Relaxed structures: Cu2GeSe3

Films of Cu2GeSe3 with (010) faces were cut to different thicknesses. Each has the bulk's composition, and bare surfaces. The in-plane lattice was held at the bulk's, and all atoms relaxed.

Cu2GeSe3 (Cc), relaxed in PBEsol (VASP):
{"group": "Cc", "cell": {"a": 6.749, "b": 11.747, "c": 6.799, "beta": 109.32}, "sites": [["Cu", "4a", 0.4845, 0.2471, 0.9953], ["Cu", "4a", 0.4979, 0.4164, 0.4994], ["Ge", "4a", 0.4746, 0.0875, 0.4789], ["Se", "4a", 0.1002, 0.0854, 0.3693], ["Se", "4a", 0.1125, 0.248, 0.8642], ["Se", "4a", 0.1199, 0.4141, 0.3691]]}
